Relaxed structures: CuGaO2

Films of CuGaO2 with (11-20) faces were cut to different thicknesses. Each has the bulk's composition, and bare surfaces. The in-plane lattice was held at the bulk's, and all atoms relaxed.

The (11-20) surface of CuGaO2 (P63/mmc), 4.5 Å film, relaxed in PBE (VASP):
24
Lattice="11.5678 0 0 0 5.2336 0 0 0 16.0216" pbc="T T F"
O 6.794 1.091 6.458
O 10.557 1.091 6.458
O 1.011 4.143 6.458
O 4.773 4.143 6.458
Cu 8.676 1.183 6.575
Ga 0 2.617 6.628
Ga 5.784 2.617 6.628
Cu 2.892 4.051 6.575
Ga 0 0 8.011
Ga 5.784 0 8.011
O 1.058 1.619 8.011
Cu 2.892 1.649 8.011
O 4.726 1.619 8.011
O 6.842 3.615 8.011
Cu 8.676 3.584 8.011
O 10.51 3.615 8.011
Cu 8.676 1.183 9.447
Ga 0 2.617 9.394
Ga 5.784 2.617 9.394
Cu 2.892 4.051 9.447
O 6.794 1.091 9.564
O 10.557 1.091 9.564
O 1.011 4.143 9.564
O 4.773 4.143 9.564

The (11-20) surface of CuGaO2 (P63/mmc), 6.0 Å film, relaxed in PBE (VASP):
32
Lattice="11.5678 0 0 0 5.2336 0 0 0 17.5324" pbc="T T F"
O 6.795 1.108 6.402
O 10.557 1.108 6.402
O 1.011 4.126 6.402
O 4.773 4.126 6.402
Cu 8.676 1.18 6.549
Cu 2.892 4.053 6.549
Ga 0 2.617 6.782
Ga 5.784 2.617 6.782
Ga 0 0 7.712
Ga 5.784 0 7.712
O 1.043 1.603 8.044
O 4.741 1.603 8.044
O 6.827 3.631 8.044
O 10.525 3.631 8.044
Cu 2.892 1.611 8.098
Cu 8.676 3.623 8.098
Cu 8.676 1.006 9.435
Cu 2.892 4.228 9.435
O 6.827 1.014 9.488
O 10.525 1.014 9.488
O 1.043 4.219 9.488
O 4.741 4.219 9.488
Ga 0 2.617 9.821
Ga 5.784 2.617 9.821
Ga 0 0 10.75
Ga 5.784 0 10.75
Cu 2.892 1.436 10.984
Cu 8.676 3.797 10.984
O 1.011 1.509 11.13
O 4.773 1.509 11.13
O 6.795 3.725 11.13
O 10.557 3.725 11.13

The (11-20) surface of CuGaO2 (P63/mmc), 7.6 Å film, relaxed in PBE (VASP):
40
Lattice="11.5678 0 0 0 5.2336 0 0 0 19.0433" pbc="T T F"
O 6.791 1.077 6.446
O 10.561 1.077 6.446
O 1.007 4.157 6.446
O 4.777 4.157 6.446
Cu 8.676 1.165 6.572
Cu 2.892 4.069 6.572
Ga 0 2.617 6.673
Ga 5.784 2.617 6.673
Ga 0 0 7.905
Ga 5.784 0 7.905
O 1.043 1.674 8.028
O 4.741 1.674 8.028
O 6.827 3.56 8.028
O 10.525 3.56 8.028
Cu 2.892 1.701 8.094
Cu 8.676 3.532 8.094
O 6.792 0.906 9.522
Cu 8.676 0.927 9.522
O 10.56 0.906 9.522
Ga 0 2.617 9.522
Ga 5.784 2.617 9.522
O 1.008 4.328 9.522
Cu 2.892 4.306 9.522
O 4.776 4.328 9.522
Cu 2.892 1.701 10.949
Cu 8.676 3.532 10.949
O 1.043 1.674 11.015
O 4.741 1.674 11.015
O 6.827 3.56 11.015
O 10.525 3.56 11.015
Ga 0 0 11.138
Ga 5.784 0 11.138
Ga 0 2.617 12.37
Ga 5.784 2.617 12.37
Cu 8.676 1.165 12.471
Cu 2.892 4.069 12.471
O 6.791 1.077 12.597
O 10.561 1.077 12.597
O 1.007 4.157 12.597
O 4.777 4.157 12.597
